Monoclinic SrTlClBr2 from first principles

SrTlClBr2 was built from SrInClBr2 (P21/m) by replacing In by Tl.

Method
We optimised the atoms and lattice with plane-wave r2SCAN in our DFT code, keeping the symmetry. We then ran G0W0@r2SCAN (VASP) on the result. For comparison we relaxed it with PBEsol (our DFT code).

Computing times, on virtual CPUs of a shared AMD EPYC server
Method | k-points | One run
r2SCAN (our DFT code) | 3×5×3 | 50 s on 1 CPU
PBEsol (our DFT code) | 3×5×3 | 30 s on 1 CPU
HSE06 (our DFT code) | 2×3×2 | 50 s on 1 CPU
G0W0@r2SCAN (VASP) | 2×3×2 | not given
evGW@r2SCAN (VASP) | 2×3×1 | not given
One run is the wall time to compute the 10-atom cell from scratch, at fixed geometry with those k-points, plus any analysis of its bands, orbitals and charges, which differs between methods.

The G0W0@r2SCAN gap is rough, as its basis and k-mesh aren't fully converged. Spin-orbit coupling is left out of the properties listed below, though the crystal holds Tl. The formation energy's elemental references include the Br2 molecule.

Structure
Monoclinic, P21/m (No. 11), with a = 7.678 Å, b = 4.755 Å, c = 9.593 Å, β = 91.6°
Cl 2e (0.368, 1/4, 0.578)
Br 2e (0.332, 3/4, 0.111), 2e (0.000, 3/4, 0.678)
Sr 2e (0.247, 3/4, 0.422)
Tl 2e (0.242, 1/4, 0.897)

Properties
Property | Method and value
Band gap (eV) | r2SCAN gives 3.81, G0W0@r2SCAN gives 5.36, PBEsol gives 3.34
Formation energy (eV/atom) | r2SCAN gives −2.031, PBEsol gives −1.799
Volume per atom (Å³) | r2SCAN gives 35.01, PBEsol gives 33.56
Mean static permittivity | r2SCAN gives 8.9, PBEsol gives 9.4
Bulk modulus (GPa) | PBEsol gives 18
Harmonic-mean electron mass (m_e) | r2SCAN gives 0.762, PBEsol gives 0.720

In r2SCAN the gap is nearly direct; the valence edge is mainly Br p and Tl s; the conduction edge is mainly Tl p. evGW@r2SCAN tends to overestimate gaps. The self-consistent evGW@r2SCAN in the program VASP gives a band gap of 6.00 eV.

Stability
At 0 K, r2SCAN finds no imaginary vibration at the zone centre.